Relaxed structures: CsRbH2

One point defect at a time was put into CsRbH2: Rb vacancy; Rb-on-Cs antisite; Cs interstitial. The perfect cell has 32 atoms. Its lattice was held, and the atoms relaxed.

A neutral Rb vacancy in CsRbH2 (P4/mmm), 32-atom cell, relaxed in r2SCAN (VASP):
{"group": "I4/mmm", "cell": {"a": 10.476, "c": 14.812}, "sites": [["Cs", "4d", 0, 0.5, 0.25], ["Cs", "4e", 0, 0, 0.2233], ["Cs", "8f", 0.25, 0.25, 0.25], ["H", "16n", 0, 0.2501, 0.379], ["H", "16n", 0, 0.264, 0.1238], ["Rb", "2b", 0, 0, 0.5], ["Rb", "4c", 0, 0.5, 0], ["Rb", "8h", 0.2286, 0.2286, 0]]}

A neutral Rb vacancy in CsRbH2 (P4/mmm), 32-atom cell, relaxed in PBEsol (VASP):
{"group": "I4/mmm", "cell": {"a": 10.27, "c": 14.548}, "sites": [["Cs", "4d", 0, 0.5, 0.25], ["Cs", "4e", 0, 0, 0.2242], ["Cs", "8f", 0.25, 0.25, 0.25], ["H", "16n", 0, 0.2501, 0.3784], ["H", "16n", 0, 0.2643, 0.1247], ["Rb", "2b", 0, 0, 0.5], ["Rb", "4c", 0, 0.5, 0], ["Rb", "8h", 0.2271, 0.2271, 0]]}

A neutral Rb-on-Cs antisite in CsRbH2 (P4/mmm), 32-atom cell, relaxed in r2SCAN (VASP):
{"group": "I4/mmm", "cell": {"a": 10.476, "c": 14.812}, "sites": [["Cs", "2a", 0, 0, 0], ["Cs", "4c", 0, 0.5, 0], ["Cs", "8h", 0.2478, 0.2478, 0.5], ["H", "16n", 0, 0.2456, 0.3725], ["H", "16n", 0, 0.2519, 0.1313], ["Rb", "2b", 0, 0, 0.5], ["Rb", "4d", 0, 0.5, 0.25], ["Rb", "4e", 0, 0, 0.2526], ["Rb", "8f", 0.25, 0.25, 0.25]]}

A neutral Rb-on-Cs antisite in CsRbH2 (P4/mmm), 32-atom cell, relaxed in PBEsol (VASP):
{"group": "I4/mmm", "cell": {"a": 10.27, "c": 14.548}, "sites": [["Cs", "2b", 0, 0, 0.5], ["Cs", "4c", 0, 0.5, 0], ["Cs", "8h", 0.2486, 0.2486, 0], ["H", "16n", 0, 0.2463, 0.1273], ["H", "16n", 0, 0.2515, 0.3693], ["Rb", "2a", 0, 0, 0], ["Rb", "4d", 0, 0.5, 0.25], ["Rb", "4e", 0, 0, 0.2481], ["Rb", "8f", 0.25, 0.25, 0.25]]}

A neutral Cs interstitial in CsRbH2 (P4/mmm), 32-atom cell, spin-polarized, relaxed in r2SCAN (VASP):
{"group": "Fmm2", "cell": {"a": 14.812, "b": 14.816, "c": 14.816}, "sites": [["Cs", "4a", 0, 0, 0.2194], ["Cs", "8c", 0, 0.1135, 0.6211], ["Cs", "8c", 0, 0.118, 0.8523], ["Cs", "8c", 0, 0.1446, 0.3874], ["Cs", "8c", 0, 0.1635, 0.079], ["H", "8d", 0.1167, 0, 0.743], ["H", "8d", 0.1239, 0, 0.0042], ["H", "8d", 0.1306, 0, 0.507], ["H", "8d", 0.1763, 0, 0.2699], ["H", "16e", 0.127, 0.2462, 0.7453], ["H", "16e", 0.1396, 0.2396, 0.4965], ["Rb", "16e", 0.2479, 0.1252, 0.8851], ["Rb", "16e", 0.2489, 0.1247, 0.6344]]}

A neutral Cs interstitial in CsRbH2 (P4/mmm), 32-atom cell, spin-polarized, relaxed in PBEsol (VASP):
{"group": "Fmm2", "cell": {"a": 14.525, "b": 14.548, "c": 14.525}, "sites": [["Cs", "4a", 0, 0, 0.7909], ["Cs", "8d", 0.1122, 0, 0.3801], ["Cs", "8d", 0.1184, 0, 0.1504], ["Cs", "8d", 0.1403, 0, 0.6144], ["Cs", "8d", 0.1683, 0, 0.9257], ["H", "8c", 0, 0.1197, 0.2574], ["H", "8c", 0, 0.1211, 0.9928], ["H", "8c", 0, 0.1305, 0.4918], ["H", "8c", 0, 0.1696, 0.7234], ["H", "16e", 0.235, 0.1405, 0.5031], ["H", "16e", 0.248, 0.1244, 0.2563], ["Rb", "16e", 0.1245, 0.2496, 0.3637], ["Rb", "16e", 0.125, 0.2474, 0.1131]]}
